Relaxed structures: MnFe2

In MnFe2, every Mn atom was replaced by Co, Ni or Pd. Each began in the structure of MnFe2, and the atoms and the lattice relaxed within its symmetry.

MnFe2 (Fmmm), spin-polarized, relaxed in AM05 (SIESTA):
{"group": "Fmmm", "cell": {"a": 2.763, "b": 3.9, "c": 11.875}, "sites": [["Fe", "8i", 0, 0, 0.3339], ["Mn", "4a", 0, 0, 0]]}

CoFe2 (Fmmm), spin-polarized, relaxed in PBE (VASP):
{"group": "Fmmm", "cell": {"a": 2.834, "b": 4.036, "c": 12.055}, "sites": [["Co", "4a", 0, 0, 0], ["Fe", "8i", 0, 0, 0.3342]]}

CoFe2 (Fmmm), spin-polarized, relaxed in AM05 (SIESTA):
{"group": "Fmmm", "cell": {"a": 2.784, "b": 3.976, "c": 11.873}, "sites": [["Co", "4a", 0, 0, 0], ["Fe", "8i", 0, 0, 0.3341]]}

PdFe2 (Fmmm), spin-polarized, relaxed in AM05 (SIESTA):
{"group": "Fmmm", "cell": {"a": 3.671, "b": 3.689, "c": 11.144}, "sites": [["Fe", "8i", 0, 0, 0.3297], ["Pd", "4a", 0, 0, 0]]}

PdFe2 (Fmmm), held on the lattice of MnFe2, spin-polarized, relaxed in PBE (VASP):
{"group": "Fmmm", "cell": {"a": 2.796, "b": 3.98, "c": 12.071}, "sites": [["Fe", "8i", 0, 0, 0.3267], ["Pd", "4a", 0, 0, 0]]}

PdFe2 (Fmmm), held on the lattice of MnFe2, spin-polarized, relaxed in AM05 (SIESTA):
{"group": "Fmmm", "cell": {"a": 2.763, "b": 3.9, "c": 11.874}, "sites": [["Fe", "8i", 0, 0, 0.3267], ["Pd", "4a", 0, 0, 0]]}
